Relaxed structures: MgNiH2

The amount of Zn in strained MgNiH2 was varied, by putting it in place of one Ni atom in cells of 32 and 16 atoms. In each cell the atoms and the lattice normal to the strained plane relaxed.

Zn substituting for Ni in MgNiH2 (P4/mmm), under +1% of biaxial strain in the (001) plane (on the ordered crystal's own axes), 12.5% Zn, relaxed in PBEsol (VASP):
32
Lattice="0 6.5694 -0.001 -6.5694 0 -0.001 3.2857 3.2838 6.5416" pbc="T T T"
H -3.22 1.643 1.328
H -0.069 1.643 1.349
H -4.928 3.353 1.348
H -4.928 6.505 1.327
Ni -1.645 1.643 1.509
Ni -4.928 4.93 1.508
H -1.644 3.294 1.577
H -3.276 4.929 1.579
H -0.01 4.929 1.577
H -1.645 6.561 1.579
Ni -1.643 4.927 1.815
Zn -4.922 1.637 2.088
Mg -3.211 3.357 3.332
Mg -0.071 3.355 3.331
Mg -3.209 6.494 3.334
Mg -0.072 6.495 3.332
Ni 1.645 8.209 4.564
Ni -1.641 4.925 4.801
H 1.644 3.277 4.952
Ni 1.644 4.926 5.002
H 1.644 6.575 4.962
H -3.291 8.21 4.961
Ni -1.641 8.21 5.001
H 0.008 8.21 4.951
H -1.641 3.292 5.069
H -3.274 4.925 5.071
H -0.008 4.925 5.069
H -1.641 6.558 5.071
Mg 0.057 6.626 6.521
Mg 3.23 6.624 6.523
Mg 0.058 9.796 6.518
Mg 3.227 9.797 6.521

Zn substituting for Ni in MgNiH2 (P4/mmm), under +1% of biaxial strain in the (001) plane (on the ordered crystal's own axes), 25% Zn, relaxed in PBEsol (VASP):
16
Lattice="-3.2847 -3.285 -3.302 3.2847 3.2844 -3.3014 3.2847 -3.2844 3.3014" pbc="T T T"
H 1.631 -0.082 -4.672
Mg 0.066 0.053 -3.321
Mg 3.195 0.053 -3.321
H 1.631 -3.287 -1.806
H 1.631 0.01 -1.807
H 3.258 1.645 -1.825
Ni 1.631 -1.638 -1.523
H 0.046 -1.638 -1.386
H 3.215 -1.638 -1.386
H 4.915 0.088 -1.368
Ni 1.631 -4.923 -1.345
Mg 3.351 -0.047 -0.017
Mg 6.48 -0.047 -0.017
Zn 1.631 -4.923 1.159
H 3.288 -1.639 1.476
Ni 1.631 -1.639 1.559
